Trigonal Cd2NI from first principles

Cd2NI was derived from Zn2NCl (R-3m; itself made from MgS by substitution) by replacing Zn by Cd, then replacing Cl by I.

How was it computed?
PBE: plane-wave DFT (VASP), gave the structure
PET-OMat-S: machine-learned potential, relaxed for itself
r2SCAN: meta-GGA DFT (our DFT code), relaxed for itself
RPBE: plane-wave DFT (our DFT code), relaxed for itself

Computing times, on virtual CPUs of a shared Intel Xeon (Granite Rapids) server
Method | k-points | One run
PBE (VASP) | 10×10×10 | not given
r2SCAN (our DFT code) | 10×10×10 | 77 s on 1 CPU
HSE06+D3(BJ) (our DFT code) | 5×5×5 | 2 min on 1 CPU
PET-OMat-S | n/a | under 1 s on 1 CPU
One run is the wall time to compute the 4-atom cell from scratch, at fixed geometry with those k-points, plus any analysis of its bands, orbitals and charges, which differs between methods.

A machine-learned potential finds that this structure, once disturbed, distorts and gains at least 78 meV per atom. The formation energy's elemental references include the I2 molecule.

Where are the atoms?
The crystal is trigonal, R-3m (No. 166, hexagonal axes), with a = 3.775 Å, c = 20.833 Å. Its sites are N 3a (0, 0, 0); I 3b (0, 0, 1/2); Cd 6c (0, 0, 0.2805). Cd has 3 I at 3.22 and 3 N at 2.44 Å.

What does the calculation predict?
Property | PBE | PET-OMat-S | r2SCAN | RPBE
Formation energy (eV/atom) | 0.253 | 0.214 | 0.106 | 0.363
Volume per atom (Å³) | 21.42 | 21.34 | 20.71 | 22.24
Bulk modulus (GPa) | 60 | 60 | 70 | n/a
Shear modulus (GPa) | 17 | 20 | 22 | n/a
Highest TO phonon at Γ (cm⁻¹) | 275 | 262 | 303 | n/a

It has no band gap in PBE. Local-orbital revPBE+D3(BJ) in the program SIESTA disagrees on the formation energy, giving −0.021 eV/atom.

What is known of its stability?
At 0 K, PBE finds it unstable, with imaginary vibration at the zone centre (down to 31i cm⁻¹), though local-orbital revPBE+D3(BJ) in the program SIESTA finds no imaginary vibration at the zone centre. In PBE it is unstable against its elements.